Relaxed structures: Ca2SnSe4

Films of Ca2SnSe4 with (010) faces were cut to different thicknesses. Each has the bulk's composition, and bare surfaces. Indices refer to the conventional cell of the ordered crystal (Pbam). The in-plane lattice was held at the bulk's, and all atoms relaxed.

The (010) surface of Ca2SnSe4 (Pbam), 5.8 Å film, relaxed in HSE06:
7
Lattice="4.1412 0 0 0 7.4516 0 0 0 17.9117" pbc="T T F"
Se 2.071 6.334 6.584
Ca 0 4.591 7.274
Se 0 1.728 8.03
Sn 2.071 0 8.956
Se 0 5.724 9.881
Ca 0 2.861 10.638
Se 2.071 1.118 11.327

The (010) surface of Ca2SnSe4 (Pbam), 5.8 Å film, relaxed in PBEsol:
7
Lattice="4.1271 0 0 0 7.411 0 0 0 17.9117" pbc="T T F"
Se 2.064 6.292 6.578
Ca 0 4.576 7.294
Se 0 1.724 8.022
Sn 2.064 0 8.956
Se 0 5.687 9.889
Ca 0 2.835 10.618
Se 2.064 1.118 11.334

The (010) surface of Ca2SnSe4 (Pbam), 5.8 Å film, relaxed in r2SCAN:
7
Lattice="4.146 0 0 0 7.4506 0 0 0 17.9117" pbc="T T F"
Se 2.073 6.322 6.575
Ca 0 4.588 7.266
Se 0 1.736 8.031
Sn 2.073 0 8.956
Se 0 5.715 9.881
Ca 0 2.863 10.646
Se 2.073 1.129 11.337

The (010) surface of Ca2SnSe4 (Pbam), 11.7 Å film, relaxed in HSE06:
14
Lattice="4.1412 0 0 0 7.4516 0 0 0 23.7402" pbc="T T F"
Se 2.071 6.284 6.424
Ca 0 4.542 7.204
Se 0 1.787 8.201
Sn 2.071 0.005 8.755
Se 0 5.764 9.711
Ca 0 3.027 11.126
Se 2.071 0.947 11.214
Se 2.071 4.672 12.526
Ca 0 6.753 12.614
Se 0 2.038 14.03
Sn 2.071 3.731 14.985
Se 0 5.513 15.539
Ca 0 0.817 16.536
Se 2.071 2.558 17.316

The (010) surface of Ca2SnSe4 (Pbam), 11.7 Å film, relaxed in PBEsol:
14
Lattice="4.1271 0 0 0 7.411 0 0 0 23.7402" pbc="T T F"
Se 2.064 6.24 6.471
Ca 0 4.53 7.279
Se 0 1.798 8.264
Sn 2.064 0.002 8.806
Se 0 5.723 9.778
Ca 0 2.999 11.116
Se 2.064 0.942 11.284
Se 2.064 4.647 12.456
Ca 0 6.704 12.624
Se 0 2.017 13.962
Sn 2.064 3.707 14.934
Se 0 5.503 15.476
Ca 0 0.825 16.462
Se 2.064 2.534 17.27

The (010) surface of Ca2SnSe4 (Pbam), 11.7 Å film, relaxed in r2SCAN:
14
Lattice="4.146 0 0 0 7.4506 0 0 0 23.7402" pbc="T T F"
Se 2.073 6.277 6.411
Ca 0 4.543 7.192
Se 0 1.798 8.196
Sn 2.073 0.003 8.752
Se 0 5.75 9.708
Ca 0 3.028 11.126
Se 2.073 0.952 11.226
Se 2.073 4.677 12.514
Ca 0 6.753 12.614
Se 0 2.025 14.032
Sn 2.073 3.729 14.988
Se 0 5.523 15.544
Ca 0 0.818 16.548
Se 2.073 2.552 17.329

The (010) surface of Ca2SnSe4 (Pbam), 17.5 Å film, relaxed in HSE06:
21
Lattice="4.1412 0 0 0 7.4516 0 0 0 29.5686" pbc="T T F"
Se 2.071 6.285 6.36
Ca 0 4.545 7.14
Se 0 1.788 8.161
Sn 2.071 7.445 8.702
Se 0 5.775 9.645
Ca 0 2.989 11.076
Se 2.071 0.934 11.178
Se 2.071 4.669 12.363
Ca 0 6.769 12.578
Se 0 1.965 14.155
Sn 2.071 3.726 14.784
Se 0 5.487 15.413
Ca 0 0.682 16.99
Se 2.071 2.783 17.206
Se 2.071 6.518 18.39
Ca 0 4.463 18.493
Se 0 1.676 19.924
Sn 2.071 0.006 20.866
Se 0 5.664 21.407
Ca 0 2.907 22.429
Se 2.071 1.167 23.208

The (010) surface of Ca2SnSe4 (Pbam), 17.5 Å film, relaxed in PBEsol:
21
Lattice="4.1271 0 0 0 7.411 0 0 0 29.5686" pbc="T T F"
Se 2.064 6.239 6.463
Ca 0 4.532 7.273
Se 0 1.798 8.281
Sn 2.064 7.403 8.808
Se 0 5.733 9.77
Ca 0 2.96 11.138
Se 2.064 0.931 11.3
Se 2.064 4.656 12.355
Ca 0 6.726 12.639
Se 0 1.94 14.14
Sn 2.064 3.705 14.784
Se 0 5.471 15.429
Ca 0 0.685 16.93
Se 2.064 2.755 17.213
Se 2.064 6.48 18.269
Ca 0 4.451 18.431
Se 0 1.678 19.799
Sn 2.064 0.008 20.761
Se 0 5.613 21.287
Ca 0 2.879 22.295
Se 2.064 1.172 23.105

The (010) surface of Ca2SnSe4 (Pbam), 17.5 Å film, relaxed in r2SCAN:
21
Lattice="4.146 0 0 0 7.4506 0 0 0 29.5686" pbc="T T F"
Se 2.073 6.275 6.344
Ca 0 4.542 7.124
Se 0 1.795 8.152
Sn 2.073 7.439 8.696
Se 0 5.757 9.639
Ca 0 2.987 11.071
Se 2.073 0.936 11.187
Se 2.073 4.669 12.351
Ca 0 6.766 12.574
Se 0 1.95 14.154
Sn 2.073 3.725 14.784
Se 0 5.5 15.415
Ca 0 0.685 16.995
Se 2.073 2.782 17.218
Se 2.073 6.515 18.381
Ca 0 4.464 18.498
Se 0 1.694 19.93
Sn 2.073 0.011 20.873
Se 0 5.656 21.416
Ca 0 2.909 22.445
Se 2.073 1.176 23.225
